Relaxed structures: In4PAsSb2

In In4PAsSb2, every In atom was replaced by B, Al or Ga. Each began in the structure of In4PAsSb2, and the atoms and the lattice relaxed within its symmetry.

In4PAsSb2 (Pmm2), relaxed in LDA (CP2K):
{"group": "Pmm2", "cell": {"a": 4.395, "b": 4.395, "c": 12.364}, "sites": [["As", "1b", 0, 0.5, 0.6121], ["In", "1a", 0, 0, 0.0022], ["In", "1a", 0, 0, 0.4939], ["In", "1d", 0.5, 0.5, 0.2733], ["In", "1d", 0.5, 0.5, 0.7306], ["P", "1c", 0.5, 0, 0.3838], ["Sb", "1b", 0, 0.5, 0.1376], ["Sb", "1c", 0.5, 0, 0.8666]]}

B4PAsSb2 (Pmm2), relaxed in PBEsol (our DFT code):
{"group": "Pmm2", "cell": {"a": 3.483, "b": 3.486, "c": 9.91}, "sites": [["As", "1b", 0, 0.5, 0.6113], ["B", "1a", 0, 0, 0.0024], ["B", "1a", 0, 0, 0.492], ["B", "1d", 0.5, 0.5, 0.2781], ["B", "1d", 0.5, 0.5, 0.7278], ["P", "1c", 0.5, 0, 0.384], ["Sb", "1b", 0, 0.5, 0.1384], ["Sb", "1c", 0.5, 0, 0.866]]}

B4PAsSb2 (Pmm2), relaxed in LDA (CP2K):
{"group": "Pmm2", "cell": {"a": 3.461, "b": 3.465, "c": 9.836}, "sites": [["As", "1b", 0, 0.5, 0.6116], ["B", "1a", 0, 0, 0.0022], ["B", "1a", 0, 0, 0.4921], ["B", "1d", 0.5, 0.5, 0.2776], ["B", "1d", 0.5, 0.5, 0.7283], ["P", "1c", 0.5, 0, 0.384], ["Sb", "1b", 0, 0.5, 0.1382], ["Sb", "1c", 0.5, 0, 0.8659]]}

Al4PAsSb2 (Pmm2), relaxed in r2SCAN (our DFT code):
{"group": "Pmm2", "cell": {"a": 4.159, "b": 4.16, "c": 11.717}, "sites": [["Al", "1a", 0, 0, 0.0021], ["Al", "1a", 0, 0, 0.4939], ["Al", "1d", 0.5, 0.5, 0.2764], ["Al", "1d", 0.5, 0.5, 0.7277], ["As", "1b", 0, 0.5, 0.6103], ["P", "1c", 0.5, 0, 0.3856], ["Sb", "1b", 0, 0.5, 0.1391], ["Sb", "1c", 0.5, 0, 0.865]]}

Al4PAsSb2 (Pmm2), relaxed in PBEsol (our DFT code):
{"group": "Pmm2", "cell": {"a": 4.152, "b": 4.153, "c": 11.671}, "sites": [["Al", "1a", 0, 0, 0.0023], ["Al", "1a", 0, 0, 0.4935], ["Al", "1d", 0.5, 0.5, 0.2768], ["Al", "1d", 0.5, 0.5, 0.7274], ["As", "1b", 0, 0.5, 0.6099], ["P", "1c", 0.5, 0, 0.3856], ["Sb", "1b", 0, 0.5, 0.1394], ["Sb", "1c", 0.5, 0, 0.865]]}

Al4PAsSb2 (Pmm2), relaxed in LDA (CP2K):
{"group": "Pmm2", "cell": {"a": 4.119, "b": 4.12, "c": 11.573}, "sites": [["Al", "1a", 0, 0, 0.0023], ["Al", "1a", 0, 0, 0.4937], ["Al", "1d", 0.5, 0.5, 0.2757], ["Al", "1d", 0.5, 0.5, 0.7284], ["As", "1b", 0, 0.5, 0.6105], ["P", "1c", 0.5, 0, 0.3851], ["Sb", "1b", 0, 0.5, 0.1388], ["Sb", "1c", 0.5, 0, 0.8654]]}

Ga4PAsSb2 (Pmm2), relaxed in PBEsol (our DFT code):
{"group": "Pmm2", "cell": {"a": 4.129, "b": 4.13, "c": 11.617}, "sites": [["As", "1b", 0, 0.5, 0.6115], ["Ga", "1a", 0, 0, 0.0022], ["Ga", "1a", 0, 0, 0.4937], ["Ga", "1d", 0.5, 0.5, 0.2745], ["Ga", "1d", 0.5, 0.5, 0.7297], ["P", "1c", 0.5, 0, 0.3843], ["Sb", "1b", 0, 0.5, 0.1379], ["Sb", "1c", 0.5, 0, 0.8662]]}

Ga4PAsSb2 (Pmm2), relaxed in LDA (CP2K):
{"group": "Pmm2", "cell": {"a": 4.099, "b": 4.1, "c": 11.524}, "sites": [["As", "1b", 0, 0.5, 0.6118], ["Ga", "1a", 0, 0, 0.0022], ["Ga", "1a", 0, 0, 0.4936], ["Ga", "1d", 0.5, 0.5, 0.2738], ["Ga", "1d", 0.5, 0.5, 0.7304], ["P", "1c", 0.5, 0, 0.3839], ["Sb", "1b", 0, 0.5, 0.1377], ["Sb", "1c", 0.5, 0, 0.8665]]}

Ga4PAsSb2 (Pmm2), held on the lattice of In4PAsSb2, relaxed in r2SCAN (our DFT code):
{"group": "Pmm2", "cell": {"a": 4.447, "b": 4.448, "c": 12.521}, "sites": [["As", "1b", 0, 0.5, 0.6127], ["Ga", "1a", 0, 0, 0.002], ["Ga", "1a", 0, 0, 0.4946], ["Ga", "1d", 0.5, 0.5, 0.2717], ["Ga", "1d", 0.5, 0.5, 0.7316], ["P", "1c", 0.5, 0, 0.3835], ["Sb", "1b", 0, 0.5, 0.1368], ["Sb", "1c", 0.5, 0, 0.867]]}

Ga4PAsSb2 (Pmm2), held on the lattice of In4PAsSb2, relaxed in PBEsol (our DFT code):
{"group": "Pmm2", "cell": {"a": 4.427, "b": 4.427, "c": 12.466}, "sites": [["As", "1c", 0.5, 0, 0.3874], ["Ga", "1a", 0, 0, 0.5058], ["Ga", "1a", 0, 0, 0.9979], ["Ga", "1d", 0.5, 0.5, 0.2685], ["Ga", "1d", 0.5, 0.5, 0.7279], ["P", "1b", 0, 0.5, 0.6166], ["Sb", "1b", 0, 0.5, 0.1329], ["Sb", "1c", 0.5, 0, 0.863]]}

Ga4PAsSb2 (Pmm2), held on the lattice of In4PAsSb2, relaxed in LDA (CP2K):
{"group": "Pmm2", "cell": {"a": 4.395, "b": 4.395, "c": 12.364}, "sites": [["As", "1b", 0, 0.5, 0.6128], ["Ga", "1a", 0, 0, 0.0022], ["Ga", "1a", 0, 0, 0.4942], ["Ga", "1d", 0.5, 0.5, 0.2715], ["Ga", "1d", 0.5, 0.5, 0.7321], ["P", "1c", 0.5, 0, 0.3831], ["Sb", "1b", 0, 0.5, 0.1368], ["Sb", "1c", 0.5, 0, 0.8674]]}
